Relaxed structures: Sb3AsSe6

In Sb3AsSe6, one As atom in 4 was replaced by Sn, Te or Bi. All runs used one cell of 40 atoms, in which the atoms and the lattice relaxed.

Sb3AsSe6 (P21/m), relaxed in r2SCAN+D3(BJ):
{"group": "P2_1/m", "cell": {"a": 11.909, "b": 3.914, "c": 12.462, "beta": 106.47}, "sites": [["As", "2e", 0.1769, 0.25, 0.9474], ["Sb", "2e", 0.0607, 0.75, 0.3399], ["Sb", "2e", 0.3548, 0.25, 0.4347], ["Sb", "2e", 0.43, 0.75, 0.8602], ["Se", "2e", 0.037, 0.75, 0.8834], ["Se", "2e", 0.1328, 0.25, 0.4909], ["Se", "2e", 0.2436, 0.75, 0.2659], ["Se", "2e", 0.2518, 0.25, 0.7867], ["Se", "2e", 0.3857, 0.75, 0.0558], ["Se", "2e", 0.4261, 0.75, 0.6044]]}

Sb3AsSe6 (P21/m), relaxed in rVV10:
{"group": "P2_1/m", "cell": {"a": 12.179, "b": 4.014, "c": 12.398, "beta": 107.4}, "sites": [["As", "2e", 0.183, 0.25, 0.9536], ["Sb", "2e", 0.0556, 0.75, 0.336], ["Sb", "2e", 0.3516, 0.25, 0.4312], ["Sb", "2e", 0.4277, 0.75, 0.8572], ["Se", "2e", 0.0403, 0.75, 0.8905], ["Se", "2e", 0.1321, 0.25, 0.4917], ["Se", "2e", 0.2389, 0.75, 0.2593], ["Se", "2e", 0.2487, 0.25, 0.7832], ["Se", "2e", 0.3874, 0.75, 0.0635], ["Se", "2e", 0.4291, 0.75, 0.6071]]}

Sn substituting for As in Sb3AsSe6 (P21/m), 1 in 4, relaxed in r2SCAN+D3(BJ):
40
Lattice="0 -7.8535 0 11.8154 0 0.1014 -3.6389 3.9268 12.006" pbc="T T T"
Sn 9.71 -4.908 0.32
Se 4.185 -0.982 0.628
Se 4.346 -4.908 0.72
As 9.787 -0.982 0.788
Se 11.153 -6.999 1.634
Se 11.153 -2.818 1.634
Sb 6.286 -6.851 1.733
Sb 6.286 -2.966 1.733
Se 7.988 -4.908 2.56
Se 8.143 -0.982 2.596
Se 1.923 -4.908 3.294
Se 2.053 -0.982 3.368
Sb -0.495 -0.982 3.998
Sb -0.563 -4.908 4.094
Se 5.338 -2.939 4.814
Se 5.338 0.976 4.814
Sb 2.585 -2.953 5.336
Sb 2.585 0.99 5.336
Se -0.22 -2.947 5.888
Se -0.22 0.984 5.888
Se 8.38 -4.908 6.245
Se 8.37 -0.982 6.229
Sb 5.558 -4.908 6.83
Sb 5.56 -0.982 6.804
Se 2.795 -0.982 7.321
Se 2.835 -4.908 7.384
Sb 8.685 -2.936 8.064
Sb 8.685 0.973 8.064
Se 6.201 -2.956 8.846
Se 6.201 0.992 8.846
Se 0.043 -2.924 9.465
Se 0.043 0.96 9.465
Sb 1.933 -0.982 10.409
Sb 1.824 2.945 10.359
Se -2.825 -0.982 10.566
Se -2.842 2.945 10.558
As -1.39 -2.994 11.395
Se 3.753 -2.977 11.361
As -1.39 1.03 11.395
Se 3.753 1.014 11.361

Sn substituting for As in Sb3AsSe6 (P21/m), 1 in 4, relaxed in rVV10:
40
Lattice="0 -8.0471 0 12.0414 0 0.09 -3.7195 4.0236 11.9367" pbc="T T T"
Sn 9.914 -5.029 0.193
Se 4.254 -1.006 0.709
As 9.952 -1.006 0.707
Se 4.405 -5.029 0.796
Se 11.371 -7.167 1.564
Se 11.371 -2.892 1.564
Sb 6.432 -7.01 1.747
Sb 6.432 -3.048 1.747
Se 8.177 -5.029 2.556
Se 8.319 -1.006 2.609
Se 1.919 -5.029 3.197
Se 2.049 -1.006 3.277
Sb -0.636 -5.029 4.039
Sb -0.557 -1.006 3.995
Se 5.417 -3.012 4.75
Se 5.417 1 4.75
Sb 2.612 -3.026 5.261
Sb 2.612 1.014 5.261
Se -0.252 -3.029 5.889
Se -0.252 1.018 5.889
Se 8.55 -5.029 6.165
Se 8.541 -1.006 6.152
Sb 5.671 -5.029 6.804
Sb 5.674 -1.006 6.807
Se 2.859 -1.006 7.308
Se 2.894 -5.029 7.356
Sb 8.894 -3.011 8.018
Sb 8.894 1 8.018
Se 6.341 -3.03 8.854
Se 6.341 1.018 8.854
Se 0.01 -2.999 9.388
Se 0.01 0.987 9.388
Sb 1.931 -1.006 10.317
Sb 1.849 3.018 10.28
Se -2.919 3.018 10.538
Se -2.892 -1.006 10.555
Se 3.828 -3.054 11.208
Se 3.828 1.042 11.208
As -1.411 -3.073 11.406
As -1.411 1.061 11.406

Te substituting for As in Sb3AsSe6 (P21/m), 1 in 4, relaxed in r2SCAN+D3(BJ):
40
Lattice="0 -7.9615 0 11.8488 0 0.1587 -3.5939 3.9807 11.9425" pbc="T T T"
Se 4.33 -4.976 0.715
Te 9.864 -4.976 0.706
Se 4.355 -0.995 0.741
As 9.621 -0.995 0.77
Se 11.114 -7.236 1.634
Se 11.114 -2.716 1.634
Sb 6.223 -6.968 1.709
Sb 6.223 -2.984 1.709
Se 8.123 -4.976 2.589
Se 8.053 -0.995 2.623
Se 1.938 -4.976 3.251
Se 1.959 -0.995 3.308
Sb -0.492 -4.976 4.146
Sb -0.514 -0.995 4.133
Se 5.393 -2.978 4.832
Se 5.393 0.988 4.832
Sb 2.652 -2.983 5.278
Sb 2.652 0.993 5.278
Se -0.2 -3.01 5.919
Se -0.2 1.02 5.919
Se 8.462 -4.976 6.222
Se 8.443 -0.995 6.209
Sb 5.61 -0.995 6.826
Sb 5.603 -4.976 6.856
Se 2.874 -4.976 7.307
Se 2.844 -0.995 7.263
Sb 8.742 -2.989 8.003
Sb 8.742 0.998 8.003
Se 6.29 -2.994 8.85
Se 6.29 1.004 8.85
Se 0.125 -2.982 9.454
Se 0.125 0.991 9.454
Sb 1.933 -0.995 10.32
Sb 2.009 2.986 10.343
Se -2.741 2.986 10.455
Se -2.774 -0.995 10.565
As -1.374 -3.015 11.326
Se 3.836 -2.996 11.332
As -1.374 1.024 11.326
Se 3.836 1.005 11.332

Te substituting for As in Sb3AsSe6 (P21/m), 1 in 4, relaxed in rVV10:
40
Lattice="0 -8.1499 0 12.0335 0 0.1239 -3.6843 4.0749 11.8873" pbc="T T T"
Te 9.935 -5.094 0.57
As 9.765 -1.019 0.694
Se 4.39 -5.094 0.783
Se 4.386 -1.019 0.787
Se 11.292 -7.352 1.565
Se 11.292 -2.835 1.565
Sb 6.33 -7.137 1.724
Sb 6.33 -3.051 1.724
Se 8.248 -5.094 2.606
Se 8.213 -1.019 2.634
Se 1.929 -5.094 3.161
Se 1.92 -1.019 3.194
Sb -0.574 -5.094 4.092
Sb -0.606 -1.019 4.107
Se 5.461 -3.052 4.764
Se 5.461 1.014 4.764
Sb 2.658 -3.052 5.189
Sb 2.658 1.015 5.189
Se -0.229 -3.087 5.91
Se -0.229 1.049 5.91
Se 8.575 -5.094 6.125
Se 8.568 -1.019 6.13
Sb 5.686 -5.094 6.829
Sb 5.687 -1.019 6.825
Se 2.871 -1.019 7.243
Se 2.887 -5.094 7.259
Sb 8.916 -3.061 7.948
Sb 8.916 1.023 7.948
Se 6.397 -3.064 8.849
Se 6.397 1.026 8.849
Se 0.094 -3.049 9.375
Se 0.094 1.012 9.375
Sb 1.986 3.056 10.245
Sb 1.958 -1.019 10.25
Se -2.855 -1.019 10.519
Se -2.826 3.056 10.451
Se 3.913 -3.071 11.208
Se 3.913 1.034 11.208
As -1.411 -3.085 11.328
As -1.411 1.048 11.328

Bi substituting for As in Sb3AsSe6 (P21/m), 1 in 4, relaxed in r2SCAN+D3(BJ):
40
Lattice="0 -7.8943 0 11.8403 0 0.1827 -3.568 3.9471 11.9341" pbc="T T T"
Bi 9.68 -4.934 0.368
Se 4.25 -0.987 0.681
Se 4.376 -4.934 0.758
As 9.737 -0.987 0.815
Se 11.132 -7.036 1.635
Se 11.132 -2.832 1.635
Sb 6.269 -6.901 1.788
Sb 6.269 -2.967 1.788
Se 8.025 -4.934 2.61
Se 8.132 -0.987 2.649
Se 1.919 -4.934 3.224
Se 1.996 -0.987 3.28
Sb -0.523 -4.934 4.08
Sb -0.484 -0.987 4.076
Se 5.411 -2.969 4.888
Se 5.411 0.995 4.888
Sb 2.63 -2.961 5.272
Sb 2.63 0.988 5.272
Se -0.205 -2.968 5.883
Se -0.205 0.995 5.883
Se 8.437 -0.987 6.245
Se 8.435 -4.934 6.26
Sb 5.591 -4.934 6.879
Sb 5.604 -0.987 6.891
Se 2.836 -4.934 7.294
Se 2.833 -0.987 7.273
Sb 8.758 -2.954 8.05
Sb 8.758 0.98 8.05
Se 6.32 -2.953 8.932
Se 6.32 0.979 8.932
Se 0.156 -2.941 9.443
Se 0.156 0.967 9.443
Sb 1.868 2.96 10.277
Sb 2.071 -0.987 10.393
Se -2.705 -0.987 10.517
Se -2.717 2.96 10.51
As -1.31 -3.009 11.368
Se 3.883 -2.976 11.37
As -1.31 1.035 11.368
Se 3.883 1.002 11.37

Bi substituting for As in Sb3AsSe6 (P21/m), 1 in 4, relaxed in rVV10:
40
Lattice="0 -8.0859 0 12.0931 0 0.1238 -3.7023 4.0429 11.8538" pbc="T T T"
Bi 9.898 -5.054 0.216
Se 4.321 -1.011 0.748
As 9.908 -1.011 0.702
Se 4.449 -5.054 0.823
Se 11.369 -7.201 1.527
Se 11.369 -2.906 1.527
Sb 6.429 -7.059 1.767
Sb 6.429 -3.049 1.767
Se 8.235 -5.054 2.564
Se 8.33 -1.011 2.632
Se 1.897 -5.054 3.127
Se 1.969 -1.011 3.186
Sb -0.619 -5.054 4.022
Sb -0.576 -1.011 4.051
Se 5.468 -3.039 4.775
Se 5.468 1.017 4.775
Sb 2.636 -3.035 5.182
Sb 2.636 1.013 5.182
Se -0.248 -3.05 5.873
Se -0.248 1.029 5.873
Se 8.596 -5.054 6.134
Se 8.595 -1.011 6.124
Sb 5.698 -5.054 6.803
Sb 5.712 -1.011 6.845
Se 2.89 -1.011 7.245
Se 2.897 -5.054 7.255
Sb 8.96 -3.027 7.963
Sb 8.96 1.005 7.963
Se 6.447 -3.028 8.882
Se 6.447 1.007 8.882
Se 0.081 -3.017 9.339
Se 0.081 0.996 9.339
Sb 1.859 3.032 10.177
Sb 2.02 -1.011 10.264
Se -2.818 -1.011 10.488
Se -2.836 3.032 10.487
Se 3.919 -3.051 11.168
Se 3.919 1.029 11.168
As -1.365 -3.087 11.354
As -1.365 1.065 11.354
